Relaxed structures: Ba4HfSnTi2O12

In Ba4HfSnTi2O12, every Ti atom was replaced by Zr, Nb or Pb. Each began in the structure of Ba4HfSnTi2O12, and the atoms and the lattice relaxed within its symmetry.

Ba4HfSnPb2O12 (P4/mmm), unstable to distortion according to a learned potential, relaxed in PBEsol (VASP):
{"group": "P4/mmm", "cell": {"a": 5.956, "c": 8.435}, "sites": [["Ba", "4i", 0, 0.5, 0.2465], ["Hf", "1a", 0, 0, 0], ["O", "2g", 0, 0, 0.2424], ["O", "2h", 0.5, 0.5, 0.2421], ["O", "4j", 0.2489, 0.2489, 0], ["O", "4k", 0.2503, 0.2503, 0.5], ["Pb", "1b", 0, 0, 0.5], ["Pb", "1d", 0.5, 0.5, 0.5], ["Sn", "1c", 0.5, 0.5, 0]]}

Ba4HfSnPb2O12 (Cmmm), held on the lattice of Ba4HfSnTi2O12, relaxed in PBEsol (VASP):
{"group": "Cmmm", "cell": {"a": 8.13, "b": 8.23, "c": 8.102}, "sites": [["Ba", "8m", 0.25, 0.25, 0.2477], ["Hf", "2b", 0, 0.5, 0], ["O", "4g", 0.2499, 0.5, 0], ["O", "4h", 0.2497, 0, 0.5], ["O", "4i", 0, 0.2506, 0], ["O", "4j", 0, 0.2497, 0.5], ["O", "4k", 0, 0, 0.2434], ["O", "4l", 0, 0.5, 0.2444], ["Pb", "2c", 0, 0.5, 0.5], ["Pb", "2d", 0, 0, 0.5], ["Sn", "2a", 0, 0, 0]]}
